Relaxed structures: SbSe2

In a sheet of SbSe2, one Se atom in 48 (3-fold site) was replaced by S, Te or Bi. All runs used one cell of 72 atoms, in which the atoms and the in-plane lattice relaxed.

A sheet of SbSe2, relaxed in PBEsol:
72
Lattice="11.9412 15.4553 0 -17.7831 8.0759 0 0 0 16.1618" pbc="T T F"
Se 2.626 4.815 6.495
Se -5.292 4.932 6.495
Se 1.652 8.737 6.495
Se -6.266 8.853 6.495
Se -14.184 8.97 6.495
Se 8.596 12.543 6.495
Se 0.678 12.659 6.495
Se -7.239 12.775 6.495
Se 7.623 16.465 6.495
Se -0.295 16.581 6.495
Se -8.213 16.697 6.495
Se -1.269 20.503 6.495
Se 0.271 2.149 7.183
Se -0.703 6.071 7.183
Se -8.621 6.187 7.183
Se 6.241 9.877 7.183
Se -1.676 9.993 7.183
Se -9.594 10.109 7.183
Se 5.268 13.799 7.183
Se -2.65 13.915 7.183
Se -10.568 14.031 7.183
Se 4.294 17.72 7.183
Se -3.624 17.837 7.183
Se -4.597 21.758 7.183
Sb -3.129 3.387 7.568
Sb 3.815 7.192 7.568
Sb -4.103 7.309 7.568
Sb -12.021 7.425 7.568
Sb 2.841 11.114 7.568
Sb -5.077 11.23 7.568
Sb -12.995 11.347 7.568
Sb 9.785 14.92 7.568
Sb 1.868 15.036 7.568
Sb -6.05 15.152 7.568
Sb 0.894 18.958 7.568
Sb -7.024 19.074 7.568
Sb 1.182 4.457 8.594
Sb -6.736 4.573 8.594
Sb 0.208 8.379 8.594
Sb -7.709 8.495 8.594
Sb -15.627 8.611 8.594
Sb 7.153 12.185 8.594
Sb -0.765 12.301 8.594
Sb -8.683 12.417 8.594
Sb 6.179 16.107 8.594
Sb -1.739 16.223 8.594
Sb -9.657 16.339 8.594
Sb -2.712 20.145 8.594
Se -1.245 1.773 8.978
Se -2.218 5.695 8.978
Se -10.136 5.811 8.978
Se 4.726 9.5 8.978
Se -3.192 9.617 8.978
Se -11.11 9.733 8.978
Se 3.752 13.422 8.978
Se -4.166 13.538 8.978
Se -12.083 13.655 8.978
Se 2.779 17.344 8.978
Se -5.139 17.46 8.978
Se -6.113 21.382 8.978
Se -4.573 3.028 9.667
Se 2.371 6.834 9.667
Se -5.547 6.95 9.667
Se -13.465 7.066 9.667
Se 1.398 10.756 9.667
Se -6.52 10.872 9.667
Se -14.438 10.988 9.667
Se 8.342 14.562 9.667
Se 0.424 14.678 9.667
Se -7.494 14.794 9.667
Se -0.55 18.6 9.667
Se -8.468 18.716 9.667

S substituting for Se (3-fold site) in a sheet of SbSe2, 1 in 48, relaxed in PBEsol:
72
Lattice="11.9421 15.442 0 -17.7777 8.0637 0 0 0 16.1618" pbc="T T F"
Se 2.624 4.827 6.458
Se -5.296 4.927 6.497
Se 1.653 8.731 6.498
Se -6.265 8.848 6.503
Se -14.173 8.942 6.458
Se 8.592 12.528 6.497
Se 0.679 12.644 6.502
Se -7.239 12.76 6.513
Se 7.617 16.448 6.495
Se -0.294 16.565 6.502
Se -8.208 16.672 6.503
Se -1.264 20.479 6.498
Se 0.266 2.146 7.151
Se -0.678 6.036 7.197
Se -8.615 6.177 7.187
Se 6.244 9.871 7.187
Se -1.671 9.969 7.193
Se -9.597 10.109 7.196
Se 5.264 13.784 7.19
Se -2.651 13.899 7.193
Se -10.563 14 7.196
Se 4.291 17.702 7.19
Se -3.623 17.831 7.193
Se -4.585 21.771 7.197
Sb -13.013 11.326 7.542
Sb -3.131 3.382 7.563
Sb 3.825 7.189 7.56
Sb -4.101 7.3 7.572
Sb -12.007 7.416 7.56
Sb 2.84 11.102 7.572
Sb -5.072 11.218 7.581
Sb 9.784 14.906 7.563
Sb 1.869 15.021 7.579
Sb -6.044 15.136 7.581
Sb 0.895 18.939 7.572
Sb -7.019 19.053 7.572
Sb 1.22 4.428 8.574
Sb -6.736 4.565 8.599
Sb 0.221 8.358 8.601
Sb -7.706 8.486 8.603
Sb -15.601 8.639 8.574
Sb 7.151 12.175 8.599
Sb -0.764 12.283 8.6
Sb -8.68 12.402 8.614
Sb 6.181 16.091 8.6
Sb -1.739 16.21 8.6
Sb -9.65 16.319 8.603
Sb -2.704 20.139 8.601
Se -1.232 1.774 8.961
Se -2.216 5.683 8.98
Se -10.133 5.808 8.981
Se 4.729 9.487 8.981
Se -3.188 9.601 8.989
Se -11.127 9.72 8.976
Se 3.752 13.409 8.989
Se -4.16 13.524 8.995
Se -12.097 13.628 8.976
Se 2.78 17.326 8.989
Se -5.136 17.446 8.989
Se -6.108 21.364 8.98
S -14.456 10.968 9.479
Se -4.567 3.022 9.667
Se 2.39 6.813 9.66
Se -5.542 6.939 9.672
Se -13.451 7.077 9.66
Se 1.4 10.739 9.673
Se -6.513 10.854 9.681
Se 8.346 14.553 9.667
Se 0.421 14.661 9.675
Se -7.488 14.784 9.681
Se -0.548 18.586 9.673
Se -8.461 18.698 9.672

Te substituting for Se (3-fold site) in a sheet of SbSe2, 1 in 48, relaxed in PBEsol:
72
Lattice="11.9426 15.4745 0 -17.7933 8.0922 0 0 0 16.1618" pbc="T T F"
Se 2.623 4.804 6.547
Se -5.287 4.935 6.498
Se 1.65 8.753 6.488
Se -6.27 8.858 6.481
Se -14.203 9.001 6.547
Se 8.603 12.568 6.498
Se 0.68 12.684 6.485
Se -7.245 12.796 6.46
Se 7.633 16.49 6.506
Se -0.293 16.602 6.485
Se -8.225 16.733 6.481
Se -1.273 20.53 6.488
Se 0.281 2.155 7.238
Se -0.738 6.124 7.164
Se -8.627 6.194 7.182
Se 6.239 9.892 7.182
Se -1.684 10.032 7.163
Se -9.589 10.103 7.159
Se 5.279 13.823 7.187
Se -2.647 13.938 7.163
Se -10.576 14.08 7.159
Se 4.306 17.746 7.187
Se -3.622 17.84 7.163
Se -4.614 21.736 7.164
Sb -5.088 11.248 7.541
Sb -6.062 15.172 7.541
Sb -3.126 3.394 7.581
Sb 3.799 7.201 7.577
Sb -4.108 7.323 7.561
Sb -12.043 7.432 7.577
Sb 2.843 11.134 7.561
Sb -12.982 11.372 7.604
Sb 9.792 14.94 7.581
Sb 1.869 15.059 7.557
Sb 0.894 18.983 7.561
Sb -7.032 19.1 7.561
Sb 1.125 4.504 8.62
Sb -6.733 4.586 8.596
Sb 0.191 8.415 8.58
Sb -7.715 8.508 8.58
Sb -15.667 8.565 8.62
Sb 7.161 12.2 8.596
Sb -0.767 12.329 8.583
Sb -8.693 12.437 8.556
Sb 6.184 16.13 8.6
Sb -1.738 16.239 8.583
Sb -9.666 16.366 8.58
Sb -2.722 20.146 8.58
Se -4.176 13.558 8.947
Se -1.259 1.772 9.01
Se -2.221 5.716 8.976
Se -10.143 5.814 8.975
Se 4.721 9.52 8.975
Se -3.199 9.644 8.956
Se -11.088 9.75 8.975
Se 3.752 13.44 8.971
Se -12.066 13.691 8.975
Se 2.777 17.37 8.971
Se -5.143 17.475 8.956
Se -6.115 21.404 8.976
Se -6.533 10.899 9.64
Se -7.503 14.805 9.64
Se -4.576 3.041 9.676
Se 2.342 6.871 9.673
Se -13.485 7.042 9.673
Se -5.552 6.97 9.661
Se 1.394 10.782 9.657
Se 8.345 14.575 9.676
Se 0.428 14.701 9.657
Se -0.551 18.616 9.657
Se -8.473 18.737 9.661
Te -14.419 11.015 9.943

Bi substituting for Se (3-fold site) in a sheet of SbSe2, 1 in 48, spin-polarized, relaxed in PBEsol:
72
Lattice="11.9977 15.4401 0 -17.8259 8.036 0 0 0 16.1618" pbc="T T F"
Se 2.548 4.853 6.15
Se -14.275 8.85 6.15
Se -5.342 4.98 6.505
Se 1.622 8.805 6.479
Se 8.634 12.453 6.505
Se 7.622 16.431 6.464
Se -1.247 20.365 6.479
Se -6.249 8.892 6.563
Se -7.143 12.765 6.558
Se -8.164 16.607 6.563
Se 0.704 12.679 6.736
Se -0.247 16.511 6.736
Se 0.131 2.109 6.838
Se -0.89 6.3 7.036
Se -4.64 21.404 7.036
Se -9.481 10.08 7.087
Se -10.465 14.045 7.087
Se -8.627 6.189 7.202
Se 6.296 9.847 7.202
Sb -13.116 11.282 7.16
Se 5.299 13.77 7.25
Se 4.324 17.695 7.25
Sb 3.787 7.121 7.369
Sb -12.119 7.426 7.369
Se -1.66 10.09 7.392
Se -3.548 17.694 7.392
Sb -3.168 3.393 7.481
Se -2.56 13.903 7.489
Sb 9.814 14.872 7.481
Sb -4.111 7.315 7.634
Sb -7.012 19.001 7.634
Sb 2.896 11.078 7.674
Sb -5.05 11.219 7.707
Sb -6.016 15.11 7.707
Sb 0.941 18.951 7.674
Sb 1.957 15.024 7.794
Sb 1.079 4.398 8.221
Sb -15.786 8.566 8.221
Sb -6.74 4.589 8.63
Sb 0.22 8.361 8.583
Sb -7.735 8.496 8.628
Sb 7.215 12.144 8.63
Sb -8.695 12.38 8.579
Sb 6.246 16.089 8.607
Sb -9.663 16.262 8.628
Sb -2.695 20.101 8.583
Se -11.246 9.781 8.688
Se -12.165 13.483 8.688
Se -1.193 1.781 8.783
Se -2.184 5.643 8.915
Se -10.234 5.933 8.941
Se 4.756 9.323 8.941
Sb -0.649 12.301 8.889
Sb -1.62 16.212 8.889
Se -6.091 21.379 8.915
Se -3.191 9.558 9.136
Se 3.875 13.352 9.109
Se -5.15 17.448 9.136
Se 2.87 17.399 9.109
Se -4.172 13.503 9.19
Se 2.383 6.611 9.469
Se -13.599 7.22 9.469
Se -4.53 3.044 9.633
Se 8.446 14.543 9.633
Se -5.575 6.95 9.724
Bi -14.455 10.95 9.679
Se -8.477 18.638 9.724
Se 1.506 10.654 9.793
Se -6.566 10.857 9.752
Se -7.526 14.722 9.752
Se -0.485 18.677 9.793
Se 0.567 14.679 9.931
